Relaxed structures: BiFeO3

Biaxial strain was applied to BiFeO3 in the (0001) plane. Positive strain is tensile. The atoms and the rest of the lattice relaxed, so that the only stress is the imposed one.

BiFeO3 (R3c), spin-polarized, relaxed in SCAN+rVV10 (VASP):
{"group": "R3c", "cell": {"a": 5.555, "c": 13.717}, "sites": [["Bi", "6a", 0, 0, 0.0035], ["Fe", "6a", 0, 0, 0.2779], ["O", "18b", 0.0177, 0.4396, 0.0476]]}

BiFeO3 (R3c), spin-polarized, relaxed in PBEsol0 (our DFT code):
{"group": "R3c", "cell": {"a": 5.526, "c": 13.741}, "sites": [["Bi", "6a", 0, 0, 0.0003], ["Fe", "6a", 0, 0, 0.2211], ["O", "18b", 0.1122, 0.3522, 0.2848]]}

BiFeO3 (R3c), -1% biaxial strain in the (0001) plane, spin-polarized, relaxed in HSE06 (our DFT code) (doubtful: two programs disagree under PBEsol):
{"group": "R3c", "cell": {"a": 5.522, "c": 14.048}, "sites": [["Bi", "6a", 0, 0, 0.0021], ["Fe", "6a", 0, 0, 0.2203], ["O", "18b", 0.1121, 0.3512, 0.2844]]}

BiFeO3 (R3c), -1% biaxial strain in the (0001) plane, spin-polarized, relaxed in PBEsol (our DFT code) (doubtful: two programs disagree under PBEsol):
{"group": "R3c", "cell": {"a": 5.488, "c": 13.769}, "sites": [["Bi", "6a", 0, 0, 0.4958], ["Fe", "6a", 0, 0, 0.2218], ["O", "18b", 0.1034, 0.3502, 0.2861]]}

BiFeO3 (R3c), -1% biaxial strain in the (0001) plane, spin-polarized, relaxed in r2SCAN (our DFT code) (doubtful: two programs disagree under PBEsol):
{"group": "R3c", "cell": {"a": 5.522, "c": 13.958}, "sites": [["Bi", "6a", 0, 0, 0.0008], ["Fe", "6a", 0, 0, 0.2792], ["O", "18b", 0.0173, 0.4415, 0.0481]]}

BiFeO3 (R3c), -1% biaxial strain in the (0001) plane, spin-polarized, relaxed in SCAN+rVV10 (VASP):
{"group": "R3c", "cell": {"a": 5.499, "c": 13.833}, "sites": [["Bi", "6a", 0, 0, 0.4965], ["Fe", "6a", 0, 0, 0.2208], ["O", "18b", 0.1061, 0.3502, 0.2861]]}

BiFeO3 (R3c), -1% biaxial strain in the (0001) plane, spin-polarized, relaxed in PBEsol0 (our DFT code):
{"group": "R3c", "cell": {"a": 5.47, "c": 13.833}, "sites": [["Bi", "6a", 0, 0, 0.4998], ["Fe", "6a", 0, 0, 0.2204], ["O", "18b", 0.1113, 0.3516, 0.2852]]}

BiFeO3 (R3c), -2% biaxial strain in the (0001) plane, spin-polarized, relaxed in HSE06 (our DFT code) (doubtful: two programs disagree under PBEsol):
{"group": "R3c", "cell": {"a": 5.466, "c": 14.137}, "sites": [["Bi", "6a", 0, 0, 0.4984], ["Fe", "6a", 0, 0, 0.2804], ["O", "18b", 0.0172, 0.4442, 0.0485]]}

BiFeO3 (R3c), -2% biaxial strain in the (0001) plane, spin-polarized, relaxed in PBEsol (our DFT code) (doubtful: two programs disagree under PBEsol):
{"group": "R3c", "cell": {"a": 5.433, "c": 13.899}, "sites": [["Bi", "6a", 0, 0, 0.0041], ["Fe", "6a", 0, 0, 0.279], ["O", "18b", 0.0165, 0.4373, 0.047]]}

BiFeO3 (R3c), -2% biaxial strain in the (0001) plane, spin-polarized, relaxed in r2SCAN (our DFT code) (doubtful: two programs disagree under PBEsol):
{"group": "R3c", "cell": {"a": 5.466, "c": 14.058}, "sites": [["Bi", "6a", 0, 0, 0.0011], ["Fe", "6a", 0, 0, 0.2799], ["O", "18b", 0.0168, 0.4407, 0.0477]]}

BiFeO3 (R3c), -2% biaxial strain in the (0001) plane, spin-polarized, relaxed in SCAN+rVV10 (VASP):
{"group": "R3c", "cell": {"a": 5.443, "c": 13.948}, "sites": [["Bi", "6a", 0, 0, 0.0036], ["Fe", "6a", 0, 0, 0.28], ["O", "18b", 0.0162, 0.4396, 0.0469]]}

BiFeO3 (R3c), -2% biaxial strain in the (0001) plane, spin-polarized, relaxed in PBEsol0 (our DFT code):
{"group": "R3c", "cell": {"a": 5.415, "c": 13.938}, "sites": [["Bi", "6a", 0, 0, 0.4995], ["Fe", "6a", 0, 0, 0.2196], ["O", "18b", 0.1108, 0.3509, 0.2856]]}

BiFeO3 (R3c), -3% biaxial strain in the (0001) plane, spin-polarized, relaxed in HSE06 (our DFT code) (doubtful: two programs disagree under PBEsol):
{"group": "R3c", "cell": {"a": 5.41, "c": 14.231}, "sites": [["Bi", "6a", 0, 0, 0.4989], ["Fe", "6a", 0, 0, 0.2811], ["O", "18b", 0.0164, 0.4432, 0.0481]]}

BiFeO3 (R3c), -3% biaxial strain in the (0001) plane, spin-polarized, relaxed in PBEsol (our DFT code) (doubtful: two programs disagree under PBEsol):
{"group": "R3c", "cell": {"a": 5.378, "c": 14.039}, "sites": [["Bi", "6a", 0, 0, 0.4961], ["Fe", "6a", 0, 0, 0.2203], ["O", "18b", 0.1047, 0.3493, 0.2865]]}

BiFeO3 (R3c), -3% biaxial strain in the (0001) plane, spin-polarized, relaxed in r2SCAN (our DFT code) (doubtful: two programs disagree under PBEsol):
{"group": "R3c", "cell": {"a": 5.41, "c": 14.176}, "sites": [["Bi", "6a", 0, 0, 0.4987], ["Fe", "6a", 0, 0, 0.2193], ["O", "18b", 0.1073, 0.3494, 0.2859]]}

BiFeO3 (R3c), -3% biaxial strain in the (0001) plane, spin-polarized, relaxed in SCAN+rVV10 (VASP):
{"group": "R3c", "cell": {"a": 5.388, "c": 14.079}, "sites": [["Bi", "6a", 0, 0, 0.4967], ["Fe", "6a", 0, 0, 0.219], ["O", "18b", 0.1068, 0.3488, 0.2867]]}

BiFeO3 (R3c), -3% biaxial strain in the (0001) plane, spin-polarized, relaxed in PBEsol0 (our DFT code):
{"group": "R3c", "cell": {"a": 5.36, "c": 14.049}, "sites": [["Bi", "6a", 0, 0, 0.0007], ["Fe", "6a", 0, 0, 0.2811], ["O", "18b", 0.0168, 0.4439, 0.0475]]}

BiFeO3 (R3c), -3% biaxial strain in the (0001) plane, other dimensions held, spin-polarized, relaxed in HSE06 (our DFT code) (doubtful: two programs disagree under PBEsol):
{"group": "R3", "cell": {"a": 5.41, "c": 13.983}, "sites": [["Bi", "3a", 0, 0, 0.0013], ["Bi", "3a", 0, 0, 0.5013], ["Fe", "3a", 0, 0, 0.2806], ["Fe", "3a", 0, 0, 0.7807], ["O", "9b", 0.017, 0.4416, 0.0474], ["O", "9b", 0.017, 0.5754, 0.5474]]}

BiFeO3 (R3c), -3% biaxial strain in the (0001) plane, other dimensions held, spin-polarized, relaxed in PBEsol (our DFT code) (doubtful: two programs disagree under PBEsol):
{"group": "R3", "cell": {"a": 5.378, "c": 13.649}, "sites": [["Bi", "3a", 0, 0, 0.4923], ["Bi", "3a", 0, 0, 0.9924], ["Fe", "3a", 0, 0, 0.2214], ["Fe", "3a", 0, 0, 0.7214], ["O", "9b", 0.1048, 0.7543, 0.7873], ["O", "9b", 0.1048, 0.3506, 0.2874]]}

BiFeO3 (R3c), -3% biaxial strain in the (0001) plane, other dimensions held, spin-polarized, relaxed in r2SCAN (our DFT code) (doubtful: two programs disagree under PBEsol):
{"group": "R3c", "cell": {"a": 5.41, "c": 13.867}, "sites": [["Bi", "6a", 0, 0, 0.4957], ["Fe", "6a", 0, 0, 0.22], ["O", "18b", 0.1064, 0.3501, 0.2867]]}

BiFeO3 (R3c), -3% biaxial strain in the (0001) plane, other dimensions held, spin-polarized, relaxed in SCAN+rVV10 (VASP):
{"group": "R3", "cell": {"a": 5.388, "c": 13.71}, "sites": [["Bi", "3a", 0, 0, 0.4932], ["Bi", "3a", 0, 0, 0.9932], ["Fe", "3a", 0, 0, 0.2199], ["Fe", "3a", 0, 0, 0.7199], ["O", "9b", 0.1059, 0.7562, 0.7876], ["O", "9b", 0.1059, 0.3498, 0.2876]]}

BiFeO3 (R3c), -3% biaxial strain in the (0001) plane, other dimensions held, spin-polarized, relaxed in PBEsol0 (our DFT code):
{"group": "R3c", "cell": {"a": 5.36, "c": 13.74}, "sites": [["Bi", "6a", 0, 0, 0.0038], ["Fe", "6a", 0, 0, 0.2804], ["O", "18b", 0.0175, 0.4422, 0.0467]]}
